Relaxed structures: Hf2Si3C5

In Hf2Si3C5, one Hf atom in 8 (site 1 of 2) was replaced by Y or Zr. All runs used one cell of 40 atoms, in which the atoms and the lattice relaxed.

Hf2Si3C5 (P3m1), relaxed in r2SCAN (VASP):
{"group": "P3m1", "cell": {"a": 3.268, "c": 13.539}, "sites": [["C", "1a", 0, 0, 0.5423], ["C", "1a", 0, 0, 0.9469], ["C", "1b", "1/3", "2/3", 0.3587], ["C", "1c", "2/3", "1/3", 0.1756], ["C", "1c", "2/3", "1/3", 0.7228], ["Hf", "1a", 0, 0, 0.7865], ["Hf", "1c", "2/3", "1/3", 0.0113], ["Si", "1a", 0, 0, 0.4019], ["Si", "1b", "1/3", "2/3", 0.2175], ["Si", "1c", "2/3", "1/3", 0.5865]]}

Y substituting for Hf (site 1 of 2) in Hf2Si3C5 (P3m1), 1 in 8, spin-polarized, relaxed in r2SCAN (VASP):
{"group": "P3m1", "cell": {"a": 6.539, "c": 13.67}, "sites": [["C", "1a", 0, 0, 0.5409], ["C", "1a", 0, 0, 0.9669], ["C", "1b", "1/3", "2/3", 0.3594], ["C", "1c", "2/3", "1/3", 0.1735], ["C", "1c", "2/3", "1/3", 0.7196], ["C", "3d", 0.0015, 0.5008, 0.9449], ["C", "3d", 0.1678, 0.3356, 0.1783], ["C", "3d", 0.1724, 0.3449, 0.7183], ["C", "3d", 0.334, 0.167, 0.3579], ["C", "3d", 0.5004, 0.0008, 0.5399], ["Hf", "1c", "2/3", "1/3", 0.0077], ["Hf", "3d", 0.0003, 0.5001, 0.7849], ["Hf", "3d", 0.1696, 0.3392, 0.0162], ["Si", "1a", 0, 0, 0.4009], ["Si", "1b", "1/3", "2/3", 0.2202], ["Si", "1c", "2/3", "1/3", 0.5839], ["Si", "3d", 0.1672, 0.3344, 0.5841], ["Si", "3d", 0.3337, 0.1669, 0.2178], ["Si", "3d", 0.5001, 0.0003, 0.4011], ["Y", "1a", 0, 0, 0.7968]]}

Y substituting for Hf (site 1 of 2) in Hf2Si3C5 (P3m1), 1 in 8, spin-polarized, relaxed in PBEsol (VASP):
{"group": "P3m1", "cell": {"a": 6.515, "c": 13.659}, "sites": [["C", "1a", 0, 0, 0.5407], ["C", "1a", 0, 0, 0.9667], ["C", "1b", "1/3", "2/3", 0.3594], ["C", "1c", "2/3", "1/3", 0.1733], ["C", "1c", "2/3", "1/3", 0.7196], ["C", "3d", 0.0018, 0.5009, 0.945], ["C", "3d", 0.1677, 0.3355, 0.1784], ["C", "3d", 0.172, 0.3441, 0.7185], ["C", "3d", 0.3341, 0.167, 0.3578], ["C", "3d", 0.5004, 0.0008, 0.5398], ["Hf", "1c", "2/3", "1/3", 0.008], ["Hf", "3d", 0.0002, 0.5001, 0.7856], ["Hf", "3d", 0.1698, 0.3396, 0.0167], ["Si", "1a", 0, 0, 0.4005], ["Si", "1b", "1/3", "2/3", 0.2199], ["Si", "1c", "2/3", "1/3", 0.5836], ["Si", "3d", 0.1671, 0.3342, 0.5839], ["Si", "3d", 0.3338, 0.1669, 0.2173], ["Si", "3d", 0.5001, 0.0003, 0.4007], ["Y", "1a", 0, 0, 0.7974]]}

Zr substituting for Hf (site 1 of 2) in Hf2Si3C5 (P3m1), 1 in 8, relaxed in r2SCAN (VASP):
{"group": "P3m1", "cell": {"a": 6.538, "c": 13.558}, "sites": [["C", "1a", 0, 0, 0.5421], ["C", "1a", 0, 0, 0.95], ["C", "1b", "1/3", "2/3", 0.3589], ["C", "1c", "2/3", "1/3", 0.1752], ["C", "1c", "2/3", "1/3", 0.7226], ["C", "3d", 0.0002, 0.5001, 0.9466], ["C", "3d", 0.1668, 0.3337, 0.176], ["C", "3d", 0.1674, 0.3347, 0.7221], ["C", "3d", 0.3335, 0.1667, 0.3586], ["C", "3d", 0.5001, 0.0001, 0.542], ["Hf", "1c", "2/3", "1/3", 0.0106], ["Hf", "3d", 0.0001, 0.5001, 0.7863], ["Hf", "3d", 0.1672, 0.3344, 0.0121], ["Si", "1a", 0, 0, 0.4017], ["Si", "1b", "1/3", "2/3", 0.218], ["Si", "1c", "2/3", "1/3", 0.5863], ["Si", "3d", 0.1668, 0.3335, 0.586], ["Si", "3d", 0.3335, 0.1667, 0.2176], ["Si", "3d", 0.5, 0.0001, 0.4018], ["Zr", "1a", 0, 0, 0.7873]]}

Zr substituting for Hf (site 1 of 2) in Hf2Si3C5 (P3m1), 1 in 8, relaxed in PBEsol (VASP):
{"group": "P3m1", "cell": {"a": 6.515, "c": 13.549}, "sites": [["C", "1a", 0, 0, 0.542], ["C", "1a", 0, 0, 0.9497], ["C", "1b", "1/3", "2/3", 0.3587], ["C", "1c", "2/3", "1/3", 0.1753], ["C", "1c", "2/3", "1/3", 0.7226], ["C", "3d", 0.0003, 0.5001, 0.9468], ["C", "3d", 0.1668, 0.3336, 0.1761], ["C", "3d", 0.1672, 0.3344, 0.7222], ["C", "3d", 0.3335, 0.1667, 0.3585], ["C", "3d", 0.5001, 0.0001, 0.5419], ["Hf", "1c", "2/3", "1/3", 0.0112], ["Hf", "3d", 0.0001, 0.5001, 0.787], ["Hf", "3d", 0.1671, 0.3343, 0.0126], ["Si", "1a", 0, 0, 0.4013], ["Si", "1b", "1/3", "2/3", 0.2175], ["Si", "1c", "2/3", "1/3", 0.586], ["Si", "3d", 0.1667, 0.3335, 0.5857], ["Si", "3d", 0.3335, 0.1667, 0.2171], ["Si", "3d", 0.5, 0.0001, 0.4014], ["Zr", "1a", 0, 0, 0.788]]}
